Relaxed structures: Cu2NF

The amount of C in Cu2NF was varied, by putting it in place of one N atom in cells of 32 and 16 atoms. In each cell the atoms and the lattice relaxed.

C substituting for N in Cu2NF (P-4m2), 12.5% C, relaxed in PBE (Quantum ESPRESSO):
{"group": "I-42m", "cell": {"a": 8.273, "c": 11.267}, "sites": [["C", "2a", 0, 0, 0], ["Cu", "8i", 0.1226, 0.1226, 0.1099], ["Cu", "8i", 0.1265, 0.1265, 0.6027], ["Cu", "16j", 0.1226, 0.3724, 0.8954], ["F", "4d", 0, 0.5, 0.25], ["F", "4e", 0, 0, 0.2516], ["F", "8i", 0.2484, 0.2484, 0.7492], ["N", "2b", 0, 0, 0.5], ["N", "4c", 0, 0.5, 0], ["N", "8i", 0.2453, 0.2453, 0.0004]]}

C substituting for N in Cu2NF (P-4m2), 25% C, relaxed in PBE (Quantum ESPRESSO):
{"group": "I-4m2", "cell": {"a": 5.805, "c": 11.362}, "sites": [["C", "2d", 0, 0.5, 0.75], ["Cu", "8i", 0, 0.2467, 0.3529], ["Cu", "8i", 0, 0.255, 0.8594], ["F", "2a", 0, 0, 0], ["F", "2b", 0, 0, 0.5], ["F", "4f", 0, 0.5, 0.0064], ["N", "2c", 0, 0.5, 0.25], ["N", "4e", 0, 0, 0.2459]]}
